Computed properties of Pd4SiGe (Imma)

Pd4SiGe was built from Pd2Si (P4/nmm) by replacing 50% of the Si by Ge in an ordered pattern.

Method
We optimised the atoms and lattice with plane-wave r2SCAN, keeping the symmetry. For comparison we relaxed it with the hybrid HSE06, PBEsol and the machine-learned potential PET-OMat-S.

Computing times, on virtual CPUs of a shared AMD EPYC server
Method | k-points | One run
r2SCAN | 7×7×7 | 2.4 min on 1 CPU
PBEsol | 7×7×7 | 97 s on 1 CPU
r2SCAN+SOC | 7×7×7 | 2.2 min on 4 CPUs
HSE06 | 7×7×7 | 1.8 min on 12 CPUs
HISS | 7×7×7 | 1.7 min on 12 CPUs
PET-OMat-S | n/a | under 1 s on 1 CPU
One run is the wall time to compute the 12-atom cell from scratch, at fixed geometry with those k-points, plus any analysis of its bands, orbitals and charges, which differs between methods.

HSE06 tends to make a metal's bands too wide and its moments too large, so a GGA is often nearer to measurement. The density of states is a broadened average over interpolated bands, and can be 20% or more from the value at the Fermi level itself.

Properties
Formation energy (eV/atom): r2SCAN gives −0.550, HSE06 gives −0.727, PBEsol gives −0.601, PET-OMat-S gives −0.549
Volume per atom (Å³): r2SCAN gives 15.04, HSE06 gives 14.93, PBEsol gives 14.74, PET-OMat-S gives 15.39
Bulk modulus (GPa): PBEsol gives 181, PET-OMat-S gives 153
Density of states within 0.4 eV of E_F (states/eV per atom): r2SCAN gives 0.18, HSE06 gives 0.14, PBEsol gives 0.20
Shear modulus (GPa): PBEsol gives 49, PET-OMat-S gives 33
Debye temperature from elasticity (K): PBEsol gives 304, PET-OMat-S gives 252

It has no band gap in r2SCAN. It has none in HSE06 or HISS either.

Stability
At 0 K, PBEsol finds no imaginary vibration at the zone centre. Its r2SCAN energy of mixing from Pd2Si and Pd2Ge in the P4/nmm structure is +5 meV/atom.

Structure
{"space_group": "Imma (No. 74)", "abc_angstrom": [5.342, 5.352, 12.626], "angles": [90, 90, 90], "sites": [["Ge", "4e", 0, 0.25, 0.6196], ["Si", "4e", 0, 0.25, 0.1247], ["Pd", "8g", 0.25, 0.002, 0.25], ["Pd", "4e", 0, 0.25, 0.431], ["Pd", "4e", 0, 0.75, 0.0598]]}